Ni4PtSi3 (R3)

Ni4PtSi3 was derived from Ni4GeSi3 (R3; itself made from NiSi by substitution) by replacing Ge by Pt.

We optimised the atoms and lattice with plane-wave PBE, keeping the symmetry. For comparison we relaxed it with the machine-learned potential MACE-MPA-0 and r2SCAN.

Computing times, on virtual CPUs of a shared Intel Xeon (Granite Rapids) server
Method | k-points | One run
PBE | 8×8×8 | 3.6 min on 1 CPU
r2SCAN | 8×8×8 | 3.6 min on 2 CPUs
MACE-MPA-0 | n/a | 1.1 s on 1 CPU
One run is the wall time to compute the 8-atom cell from scratch, at fixed geometry with those k-points, plus any analysis of its bands, orbitals and charges, which differs between methods.

A machine-learned potential finds that this structure, once disturbed, distorts and gains at least 15 meV per atom. The density of states is a broadened average over interpolated bands, and can be 20% or more from the value at the Fermi level itself. The properties listed below are for a state with no moment on Ni.

data_Ni4PtSi3
_symmetry_space_group_name_H-M 'R3'
_symmetry_Int_Tables_number 146
_cell_length_a 6.411
_cell_length_b 6.411
_cell_length_c 8.19
_cell_angle_alpha 90
_cell_angle_beta 90
_cell_angle_gamma 120
loop_
_atom_site_label
_atom_site_fract_x
_atom_site_fract_y
_atom_site_fract_z
Si1 0.082 0.3584 0.0425
Ni1 0.3206 0.4258 0.2722
Ni2 0 0 0.1864
Pt1 0 0 0.8693

Method | Formation energy (eV/atom) | Volume per atom (Å³) | Density of states at E_F (states/eV per atom)
PBE | −0.441 | 12.15 | 0.49
MACE-MPA-0 | −0.450 | 12.10 | n/a
r2SCAN | −0.413 | 11.77 | 0.45

It has no band gap in PBE. The tight-binding model GFN1-xTB has no result, as it relaxes the crystal to another structure.

At 0 K, MACE-MPA-0 finds it unstable against strain.